Relaxed structures: Mn2SSe

In Mn2SSe, every Mn atom was replaced by Fe, Cu or Cd. Each began in the structure of Mn2SSe, and the atoms and the lattice relaxed within its symmetry.

Fe2SSe (P21/m), spin-polarized, relaxed in PBEsol (VASP):
{"group": "P2_1/m", "cell": {"a": 5.639, "b": 3.448, "c": 6.064, "beta": 110.26}, "sites": [["Fe", "2e", 0.3313, 0.75, 0.5286], ["Fe", "2e", 0.3316, 0.25, 0.0294], ["S", "2e", 0.4995, 0.25, 0.7499], ["Se", "2e", 0.0002, 0.25, 0.2499]]}

Cd2SSe (C2/m), held on the lattice of Mn2SSe, relaxed in PBEsol (VASP):
{"group": "C2/m", "cell": {"a": 6.294, "b": 3.657, "c": 6.342, "beta": 109.74}, "sites": [["Cd", "4i", 0.2464, 0, 0.7392], ["S", "2d", 0, 0.5, 0.5], ["Se", "2a", 0, 0, 0]]}
